Relaxed structures: IrO2

In IrO2, one O atom in 16 was replaced by H, N or F. All runs used one cell of 24 atoms, in which the atoms and the lattice relaxed.

H substituting for O in IrO2 (P42/mnm), 1 in 16, relaxed in r2SCAN (VASP):
{"group": "Imm2", "cell": {"a": 6.404, "b": 12.603, "c": 6.343}, "sites": [["H", "2b", 0, 0.5, 0.1905], ["Ir", "2a", 0, 0, 0.5021], ["Ir", "2b", 0, 0.5, 0.4855], ["Ir", "4d", 0, 0.1261, 0.0026], ["Ir", "4d", 0, 0.2507, 0.5015], ["Ir", "4d", 0, 0.3796, 0.0007], ["O", "2a", 0, 0, 0.1926], ["O", "2a", 0, 0, 0.8104], ["O", "2b", 0, 0.5, 0.7998], ["O", "4d", 0, 0.2515, 0.8121], ["O", "4d", 0, 0.2522, 0.1938], ["O", "8e", 0.1919, 0.1242, 0.5029], ["O", "8e", 0.1928, 0.3746, 0.4965]]}

H substituting for O in IrO2 (P42/mnm), 1 in 16, relaxed in PBE (Quantum ESPRESSO):
{"group": "Imm2", "cell": {"a": 6.443, "b": 12.622, "c": 6.389}, "sites": [["H", "2b", 0, 0.5, 0.1925], ["Ir", "2a", 0, 0, 0.5019], ["Ir", "2b", 0, 0.5, 0.4869], ["Ir", "4d", 0, 0.1261, 0.0023], ["Ir", "4d", 0, 0.2507, 0.5013], ["Ir", "4d", 0, 0.3799, 0.0005], ["O", "2a", 0, 0, 0.1928], ["O", "2a", 0, 0, 0.8098], ["O", "2b", 0, 0.5, 0.8007], ["O", "4d", 0, 0.2511, 0.8112], ["O", "4d", 0, 0.2521, 0.194], ["O", "8e", 0.1923, 0.1241, 0.503], ["O", "8e", 0.193, 0.3747, 0.4963]]}

N substituting for O in IrO2 (P42/mnm), 1 in 16, relaxed in r2SCAN (VASP):
{"group": "Imm2", "cell": {"a": 6.385, "b": 12.696, "c": 6.372}, "sites": [["Ir", "2a", 0, 0, 0.4997], ["Ir", "2b", 0, 0.5, 0.4866], ["Ir", "4d", 0, 0.1254, 0.0009], ["Ir", "4d", 0, 0.2496, 0.5011], ["Ir", "4d", 0, 0.3779, 0.0057], ["N", "2b", 0, 0.5, 0.1898], ["O", "2a", 0, 0, 0.1921], ["O", "2a", 0, 0, 0.8086], ["O", "2b", 0, 0.5, 0.8075], ["O", "4d", 0, 0.2491, 0.809], ["O", "4d", 0, 0.2509, 0.1932], ["O", "8e", 0.1909, 0.1247, 0.4995], ["O", "8e", 0.1915, 0.3743, 0.4994]]}

F substituting for O in IrO2 (P42/mnm), 1 in 16, relaxed in r2SCAN (VASP):
{"group": "Imm2", "cell": {"a": 6.374, "b": 12.75, "c": 6.427}, "sites": [["F", "2a", 0, 0, 0.8034], ["Ir", "2a", 0, 0, 0.4823], ["Ir", "2b", 0, 0.5, 0.5014], ["Ir", "4d", 0, 0.1293, 0.0055], ["Ir", "4d", 0, 0.2496, 0.5026], ["Ir", "4d", 0, 0.3761, 0.0006], ["O", "2a", 0, 0, 0.1845], ["O", "2b", 0, 0.5, 0.1934], ["O", "2b", 0, 0.5, 0.8092], ["O", "4d", 0, 0.2514, 0.8108], ["O", "4d", 0, 0.2515, 0.194], ["O", "8e", 0.1911, 0.3742, 0.5014], ["O", "8e", 0.1912, 0.1243, 0.4983]]}
